Crystal record: Ca4SeS2Te (Pmmm)

This crystal was modelled from Ba4Se3Te (Pmmm) by replacing 66.7% of the Se by S in an ordered pattern, then replacing Ba by Ca.

Method
The DFT code relaxed the cell in HSE06, with the DFT code's soft PAW datasets, plane waves to 420 eV, Gaussian smearing of 0.02 eV. That geometry also served for the hybrid DD-r2SCANH. A copy was also relaxed with r2SCAN and the machine-learned potential PET-MAD-S 1.6.

Computing times, on virtual CPUs of a shared Intel Xeon server
Method | k-points | One run
HSE06 | 6×4×3 | 4.2 min on 2 CPUs
r2SCAN | 6×4×3 | 3 min on 1 CPU
DD-r2SCANH | 4×3×2 | 4.2 min on 1 CPU
PET-MAD-S 1.6 | n/a | under 1 s on 1 CPU
One run is the wall time to compute the 8-atom cell from scratch, at fixed geometry with those k-points, plus any analysis of its bands, orbitals and charges, which differs between methods. One run of DD-r2SCANH leaves out the run for its permittivity.

Spin-orbit coupling is left out of the properties listed below, though the crystal holds Te. The formation energy's elemental references include the S8 molecule. DD-r2SCANH is a dielectric-dependent global hybrid on r2SCAN, whose share of exact exchange is 1/ε∞. By the cell's electronic permittivity in r2SCAN, 1/ε∞ is 19.8%.

Structure
{"space_group": "Pmmm (No. 47)", "abc_angstrom": [4.197, 5.965, 8.42], "angles": [90, 90, 90], "sites": [["Se", "1g", 0, 0.5, 0.5], ["S", "2s", 0.5, 0, 0.2548], ["Te", "1e", 0, 0.5, 0], ["Ca", "1a", 0, 0, 0], ["Ca", "1c", 0, 0, 0.5], ["Ca", "2t", 0.5, 0.5, 0.2641]]}

Properties
Band gap (eV): HSE06 gives 2.73, r2SCAN gives 2.26, DD-r2SCANH gives 3.39
Formation energy (eV/atom): HSE06 gives −2.109, r2SCAN gives −2.232, PET-MAD-S 1.6 gives −2.247
Volume per atom (Å³): HSE06 gives 26.35, r2SCAN gives 26.31, PET-MAD-S 1.6 gives 26.27
Bulk modulus (GPa): PET-MAD-S 1.6 gives 51
Harmonic-mean hole mass (m_e): r2SCAN gives 0.43
Shear modulus (GPa): PET-MAD-S 1.6 gives 35

In HSE06 the gap is direct.

Stability
At 0 K, HSE06 finds no imaginary vibration at the zone centre.